Crystal record: Sc5Bi4Te (I4/m)

The starting structure is a calculated one from the Alexandria database (agm006100524).

r2SCAN: meta-GGA DFT (our DFT code), gave the structure
HSE06: hybrid DFT (our DFT code), at the r2SCAN geometry
PBEsol: plane-wave DFT (our DFT code), relaxed for itself
PET-MAD-S 1.6: machine-learned potential, relaxed for itself

Computing times, on virtual CPUs of a shared AMD EPYC server
Method | k-points | One run
r2SCAN (our DFT code) | 6×6×6 | 86 s on 1 CPU
r2SCAN (VASP) | 6×6×6 | not given
PBEsol (our DFT code) | 6×6×6 | 59 s on 1 CPU
r2SCAN+SOC (our DFT code) | 6×6×6 | 66 s on 4 CPUs
HISS (our DFT code) | 6×6×6 | 70 s on 8 CPUs
HSE06 (our DFT code) | 6×6×6 | 77 s on 8 CPUs
PET-MAD-S 1.6 | n/a | under 1 s on 1 CPU
One run is the wall time to compute the 10-atom cell from scratch, at fixed geometry with those k-points, plus any analysis of its bands, orbitals and charges, which differs between methods.

HSE06 tends to make a metal's bands too wide and its moments too large, so a GGA is often nearer to measurement. The density of states is a broadened average over interpolated bands, and can be 20% or more from the value at the Fermi level itself.

Tetragonal, I4/m (No. 87), with a = 9.461 Å, c = 5.990 Å
Sc 2a (0, 0, 0), 8h (0.198, 0.399, 0)
Te 2b (0, 0, 1/2)
Bi 8h (0.299, 0.100, 0)

At 0 K, PBEsol finds no imaginary vibration at the zone centre.

Property | Method and value
Formation energy (eV/atom) | r2SCAN gives −0.961, PBEsol gives −0.836, PET-MAD-S 1.6 gives −0.976
Volume per atom (Å³) | r2SCAN gives 26.81, PBEsol gives 25.84, PET-MAD-S 1.6 gives 26.98
Bulk modulus (GPa) | PBEsol gives 66, PET-MAD-S 1.6 gives 59
Density of states at E_F (states/eV per atom) | r2SCAN gives 0.31, HSE06 gives 0.24, PBEsol gives 0.32
Shear modulus (GPa) | PBEsol gives 36, PET-MAD-S 1.6 gives 31
Debye temperature from elasticity (K) | PBEsol gives 242, PET-MAD-S 1.6 gives 229
Highest phonon at Γ (cm⁻¹) | PBEsol gives 204, PET-MAD-S 1.6 gives 181

It has no band gap in r2SCAN, and the states at the Fermi level are mainly Sc d. It has none in HISS or HSE06 either.